Relaxed structures: InGaZnO4

One point defect at a time was put into InGaZnO4: O vacancy (next to 3 In and 1 Zn); O vacancy (next to 1 Ga and 3 In); Zn-on-Ga antisite. The perfect cell has 28 atoms. Its lattice was held, and the atoms relaxed.

A neutral O vacancy (next to 3 In and 1 Zn) in InGaZnO4 (R3m), 28-atom cell, relaxed in PBE (VASP):
{"group": "R3m", "cell": {"a": 6.721, "c": 26.152}, "sites": [["Ga", "3a", 0, 0, 0.214], ["Ga", "9b", 0.1675, 0.3351, 0.5456], ["In", "3a", 0, 0, 0.9961], ["In", "9b", 0.1676, 0.3352, 0.332], ["O", "3a", 0, 0, 0.1374], ["O", "3a", 0, 0, 0.2898], ["O", "3a", 0, 0, 0.882], ["O", "9b", 0.0023, 0.5012, 0.7052], ["O", "9b", 0.0047, 0.5023, 0.2895], ["O", "9b", 0.1675, 0.3349, 0.2118], ["O", "9b", 0.1703, 0.3406, 0.4687], ["Zn", "3a", 0, 0, 0.7715], ["Zn", "9b", 0.0014, 0.5007, 0.7819]]}

A neutral O vacancy (next to 1 Ga and 3 In) in InGaZnO4 (R3m), 28-atom cell, relaxed in PBE (VASP):
{"group": "R3m", "cell": {"a": 6.721, "c": 26.152}, "sites": [["Ga", "3a", 0, 0, 0.2067], ["Ga", "9b", 0.1679, 0.3359, 0.5472], ["In", "3a", 0, 0, 0.9976], ["In", "9b", 0.0057, 0.5029, 0.9958], ["O", "3a", 0, 0, 0.1337], ["O", "3a", 0, 0, 0.7038], ["O", "3a", 0, 0, 0.8783], ["O", "9b", 0.0019, 0.5009, 0.7049], ["O", "9b", 0.0026, 0.5013, 0.138], ["O", "9b", 0.0094, 0.5047, 0.8823], ["O", "9b", 0.1677, 0.3355, 0.6219], ["Zn", "3a", 0, 0, 0.7802], ["Zn", "9b", 0.1691, 0.3382, 0.1135]]}

A neutral Zn-on-Ga antisite in InGaZnO4 (R3m), 28-atom cell, spin-polarized, relaxed in PBE (VASP):
{"group": "R3m", "cell": {"a": 6.721, "c": 26.152}, "sites": [["Ga", "9b", 0.0017, 0.5009, 0.2135], ["In", "3a", 0, 0, 0.998], ["In", "9b", 0.1669, 0.3338, 0.3308], ["O", "3a", 0, 0, 0.1325], ["O", "3a", 0, 0, 0.2909], ["O", "3a", 0, 0, 0.7048], ["O", "3a", 0, 0, 0.8782], ["O", "9b", 0.167, 0.334, 0.0388], ["O", "9b", 0.1673, 0.3346, 0.6228], ["O", "9b", 0.168, 0.3359, 0.4686], ["O", "9b", 0.1716, 0.3431, 0.2099], ["Zn", "3a", 0, 0, 0.2138], ["Zn", "3a", 0, 0, 0.7814], ["Zn", "9b", 0.1668, 0.3336, 0.1157]]}
